Computed properties of Sn3SSe2 (Cmmm)

This crystal was derived from Pb3SSe2 (I4/mmm; itself made from PbSe by substitution) by replacing Pb by Sn, then rearranging the S and Se atoms into a pattern of space group Cmmm.

Method
VASP relaxed the cell in PBEsol, with PBE PAW potentials (S, Se, Sn_d), a 450 eV cutoff, Gaussian smearing of 0.02 eV. A copy was also relaxed with the machine-learned potential PET-MAD-S 1.6.

Computing times, on virtual CPUs of a shared server
Method | k-points | One run
PBEsol (VASP) | 5×5×5 | 3.2 min on 2 CPUs
PBE0 (VASP) | 3×3×3 | 5.8 min on 4 CPUs
PET-MAD-S 1.6 | n/a | under 1 s on 1 CPU
One run is the wall time to compute the 12-atom cell from scratch, at fixed geometry with those k-points, plus any analysis of its bands, orbitals and charges, which differs between methods.

A machine-learned potential finds that this structure, once disturbed, distorts and gains at least 6 meV per atom. The formation energy's elemental references include the S8 molecule.

Structure
The crystal is orthorhombic (Cmmm). Its primitive cell in extended XYZ format, in Å:
12
Lattice="-4.165 4.165 0 -4.1637 -4.1637 0 2.0819 2.0819 8.8409" pbc="T T T"
S -2.082 -2.082 8.837
S -2.082 -2.082 2.951
Se -4.164 0.001 0.009
Se -2.082 2.082 2.938
Se 0 0 5.894
Se -4.164 0.001 5.894
Sn -2.082 2.082 5.894
Sn -2.082 -2.082 5.894
Sn 0 0 2.871
Sn -4.164 0.001 2.956
Sn -2.082 -2.082 0.076
Sn -4.164 0.001 8.832

Properties
Method | Formation energy (eV/atom) | Volume per atom (Å³)
PBEsol | −0.439 | 25.55
PET-MAD-S 1.6 | −0.412 | 26.55

It has no band gap in PBEsol.

Stability
At 0 K, PET-MAD-S 1.6 finds it unstable, with imaginary vibration at the zone centre (down to 115i cm⁻¹). In PBEsol another ordering, of space group Cmcm, lies 2 meV/atom lower.